Crystal record: TiNbMo (P3m1)

TiNbMo was built from TiWMo (P3m1; itself made from Ti by substitution) by replacing W by Nb.

Structure relaxed by PBEsol in the program GPAW. Relaxed separately: the machine-learned potential MACE-MPA-0.

Computing times, on virtual CPUs of a shared Intel Xeon server
Method | k-points | One run
PBEsol (GPAW) | 14×14×6 | 81 s on 2 CPUs
r2SCAN (VASP) | 14×14×6 | not given
MACE-MPA-0 | n/a | under 1 s on 1 CPU
One run is the wall time to compute the 3-atom cell from scratch, at fixed geometry with those k-points, plus any analysis of its bands, orbitals and charges, which differs between methods.

A machine-learned potential finds that this structure, once disturbed, distorts and gains at least 217 meV per atom. The Fermi velocity is from interpolated bands, which at times puts it 10 to 20% too low. The density of states is a broadened average over interpolated bands, and can be 20% or more from the value at the Fermi level itself.

Property | Method and value
Formation energy (eV/atom) | PBEsol gives 0.196, MACE-MPA-0 gives 0.190
Volume per atom (Å³) | PBEsol gives 16.64, MACE-MPA-0 gives 17.04
Density of states at E_F (states/eV per atom) | PBEsol gives 1.21
Mean Fermi velocity (10⁵ m/s) | PBEsol gives 3.4

It has no band gap in PBEsol, and the states at the Fermi level are mainly Ti d, Mo d and Nb d.

At 0 K, MACE-MPA-0 finds it unstable against strain. In PBEsol it is unstable against its elements.

The crystal is trigonal (P3m1). Its primitive cell in POSCAR format:
TiNbMo
1.0
3.0499 0 0
-1.525 2.6413 0
0 0 6.1956
Ti Mo Nb
1 1 1
Direct
0.3333 0.6667 0.3183
0 0 0.9998
0.6667 0.3333 0.6819